Relaxed structures: SnPb4S3Te2

One point defect at a time was put into SnPb4S3Te2: Pb vacancy (site 1 of 4); Pb vacancy (site 2 of 4). The perfect cell has 30 atoms. Its lattice was held, and the atoms relaxed.

SnPb4S3Te2 (Cm), relaxed in rev-vdW-DF2 (VASP):
{"group": "Cm", "cell": {"a": 7.536, "b": 4.351, "c": 17.916, "beta": 98.06}, "sites": [["Pb", "2a", 0.1006, 0.5, 0.8016], ["Pb", "2a", 0.2052, 0, 0.616], ["Pb", "2a", 0.2966, 0.5, 0.3892], ["Pb", "2a", 0.4959, 0.5, 0.9874], ["S", "2a", 0.0991, 0, 0.2969], ["S", "2a", 0.2988, 0, 0.8955], ["S", "2a", 0.4027, 0.5, 0.7088], ["Sn", "2a", 0.4028, 0, 0.2097], ["Te", "2a", 0.0008, 0.5, 0.5028], ["Te", "2a", 0.2008, 0.5, 0.1024]]}

SnPb4S3Te2 (Cm), relaxed in LDA (CP2K):
{"group": "Cm", "cell": {"a": 7.361, "b": 4.25, "c": 17.449, "beta": 98.08}, "sites": [["Pb", "2a", 0.1001, 0.5, 0.8017], ["Pb", "2a", 0.2053, 0, 0.6168], ["Pb", "2a", 0.2971, 0.5, 0.3903], ["Pb", "2a", 0.4954, 0.5, 0.987], ["S", "2a", 0.0995, 0, 0.2972], ["S", "2a", 0.2988, 0, 0.8945], ["S", "2a", 0.4029, 0.5, 0.7085], ["Sn", "2a", 0.4025, 0, 0.21], ["Te", "2a", 0.0012, 0.5, 0.503], ["Te", "2a", 0.2006, 0.5, 0.1013]]}

A neutral Pb vacancy (site 1 of 4) in SnPb4S3Te2 (Cm), 30-atom cell, relaxed in rev-vdW-DF2 (VASP):
29
Lattice="-3.7679 -6.5262 0 -3.7679 6.5262 0 2.5119 0 -17.7392" pbc="T T T"
Te -3.832 -2.175 -15.852
Te 0.021 -0.05 -15.789
Te -3.747 2.225 -15.789
Sn -2.499 -4.406 -13.952
Sn -2.499 0.056 -13.952
Sn -2.378 4.351 -13.9
S -0.812 -2.175 -12.602
S -5.182 -0.142 -12.558
S -1.414 2.318 -12.558
Pb 0.021 -0.027 -10.763
Pb -3.747 2.202 -10.763
Te -2.457 4.351 -8.912
Te -2.58 -4.268 -8.838
Te -2.58 -0.082 -8.838
Pb -1.189 -2.175 -6.953
Pb -5.074 0.11 -6.94
Pb -1.306 2.065 -6.94
S -3.784 -2.175 -5.113
S -0.04 0.018 -5.129
S -3.808 2.157 -5.129
Pb -2.551 -4.324 -3.599
Pb -2.551 -0.026 -3.599
Pb -2.465 4.351 -3.601
S -5.056 -0.037 -1.776
S -1.288 2.212 -1.776
S -1.279 -2.175 -1.747
Pb -3.755 -2.175 -0.261
Pb 0.002 0.011 -0.23
Pb -3.766 2.164 -0.23

A neutral Pb vacancy (site 1 of 4) in SnPb4S3Te2 (Cm), 30-atom cell, relaxed in LDA (CP2K):
29
Lattice="-3.6805 -6.3748 0 -3.6805 6.3748 0 2.4537 0 -17.2752" pbc="T T T"
Te -3.696 -2.125 -15.52
Te 0.009 -0.03 -15.383
Te -3.672 2.155 -15.383
Sn -2.457 -4.277 -13.589
Sn -2.457 0.027 -13.589
Sn -2.344 4.25 -13.576
S -0.821 -2.125 -12.221
S -5.064 0.022 -12.199
S -1.384 2.103 -12.199
Pb 0.006 -0.008 -10.494
Pb -3.675 2.133 -10.494
Te -2.511 -4.187 -8.575
Te -2.511 -0.063 -8.575
Te -2.409 4.25 -8.638
Pb -1.153 -2.125 -6.765
Pb -4.962 0.091 -6.751
Pb -1.282 2.034 -6.751
S -3.671 -2.125 -4.964
S -0.039 0.008 -4.985
S -3.72 2.117 -4.985
Pb -2.482 -4.22 -3.508
Pb -2.482 -0.03 -3.508
Pb -2.415 4.25 -3.5
S -1.212 -2.125 -1.732
S -4.941 -0.045 -1.74
S -1.26 2.17 -1.74
Pb -3.67 -2.125 -0.268
Pb 0.012 0.006 -0.245
Pb -3.668 2.119 -0.245

A neutral Pb vacancy (site 2 of 4) in SnPb4S3Te2 (Cm), 30-atom cell, spin-polarized, relaxed in rev-vdW-DF2 (VASP):
29
Lattice="-3.7679 -6.5262 0 -3.7679 6.5262 0 2.5119 0 -17.7392" pbc="T T T"
Te -3.784 -2.158 -15.863
Te 0.014 0 -15.877
Te -3.784 2.158 -15.863
Sn -2.489 -4.387 -13.983
Sn -2.537 0 -13.986
Sn -2.489 4.387 -13.983
S -5.047 0 -12.57
S -1.269 -2.198 -12.488
S -1.269 2.198 -12.488
Pb -3.739 -2.254 -10.732
Pb -0.124 0 -10.717
Pb -3.739 2.254 -10.732
Te -2.493 -4.42 -8.849
Te -2.602 0 -8.821
Te -2.493 4.42 -8.849
Pb -1.258 -2.165 -6.853
Pb -1.258 2.165 -6.853
S -0.143 0 -5.185
S -3.694 -2.301 -5.146
S -3.694 2.301 -5.146
Pb -2.52 0 -3.656
Pb -2.478 -4.369 -3.646
Pb -2.478 4.369 -3.646
S -1.264 -2.192 -1.84
S -1.264 2.192 -1.84
S -4.991 0 -1.716
Pb -3.738 -2.171 -0.264
Pb 0.028 0 -0.258
Pb -3.738 2.171 -0.264

A neutral Pb vacancy (site 2 of 4) in SnPb4S3Te2 (Cm), 30-atom cell, spin-polarized, relaxed in LDA (CP2K):
29
Lattice="-3.6805 -6.3748 0 -3.6805 6.3748 0 2.4537 0 -17.2752" pbc="T T T"
Te -3.701 -2.111 -15.484
Te 0.007 0 -15.467
Te -3.701 2.111 -15.484
Sn -2.437 -4.275 -13.615
Sn -2.487 0 -13.626
Sn -2.437 4.275 -13.615
S -1.208 -2.155 -12.156
S -5.022 0 -12.243
S -1.208 2.155 -12.156
Pb -3.643 -2.189 -10.442
Pb -0.137 0 -10.439
Pb -3.643 2.189 -10.442
Te -2.445 -4.305 -8.63
Te -2.539 0 -8.564
Te -2.445 4.305 -8.63
Pb -1.221 -2.11 -6.666
Pb -1.221 2.11 -6.666
S -0.154 0 -5.051
S -3.591 -2.263 -4.999
S -3.591 2.263 -4.999
Pb -2.412 -4.259 -3.53
Pb -2.439 0 -3.544
Pb -2.412 4.259 -3.53
S -1.235 -2.148 -1.804
S -1.235 2.148 -1.804
S -4.876 0 -1.687
Pb -3.656 -2.107 -0.261
Pb -3.656 2.107 -0.261
Pb -7.315 0 -0.246
